Crystal record: Ga2AlP2Sb (Cm)

Ga2AlP2Sb was derived from Ga2AlAs2Sb (Cm; itself made from GaAs by substitution) by replacing As by P.

PBE: plane-wave DFT (VASP), gave the structure
HSE06@PBE: hybrid DFT (GPAW), at the PBE geometry
PET-MAD-S 1.6: machine-learned potential, relaxed for itself
r2SCAN: meta-GGA DFT (VASP), at the PBE geometry

Computing times, on virtual CPUs of a shared server
Method | k-points | One run
PBE (VASP) | 9×9×7 | not given
r2SCAN (VASP) | 9×9×7 | not given
HSE06@PBE (GPAW) | 5×5×4 | 11 min on 2 CPUs
PET-MAD-S 1.6 | n/a | under 1 s on 1 CPU
One run is the wall time to compute the 6-atom cell from scratch, at fixed geometry with those k-points, plus any analysis of its bands, orbitals and charges, which differs between methods.

The HSE06@PBE k-mesh misses a band edge, which was reached by a step of 0.08 eV along the PBE bands. The formation energy's elemental references include orthorhombic P. In PBE, the conduction edge lies off the points of symmetry and was only roughly located, which at times puts the electron mass 10% or more off. In PBE, the valence edge lies off the points of symmetry and was only roughly located, which at times puts the hole mass 10% or more off.

The crystal is monoclinic, Cm (No. 8), with a = 13.436 Å, b = 4.053 Å, c = 5.736 Å, β = 115.1°. Its sites are Al 2a (0.0138, 0, 0.033); Ga 2a (0.6535, 0, 0.670), 2a (0.3327, 0, 0.296); P 2a (0.5027, 0, 0.251), 2a (0.1635, 0, 0.914); Sb 2a (0.8338, 0, 0.586). Al has 3 P at 2.39 to 2.42 and 1 Sb at 2.68 Å.

At 0 K, PET-MAD-S 1.6 finds no imaginary vibration in a supercell of 48 atoms.

Property | Method and value
Band gap (eV) | PBE gives 0.76, HSE06@PBE gives 1.34, r2SCAN gives 1.03
Formation energy (eV/atom) | PBE gives −0.343, PET-MAD-S 1.6 gives −0.433
Volume per atom (Å³) | PBE gives 23.56, PET-MAD-S 1.6 gives 22.89
Bulk modulus (GPa) | PET-MAD-S 1.6 gives 68
Harmonic-mean electron mass (m_e) | PBE gives 0.218
Harmonic-mean hole mass (m_e) | PBE gives 0.29

In PBE the gap is indirect; the valence edge is mainly Sb p and Ga p.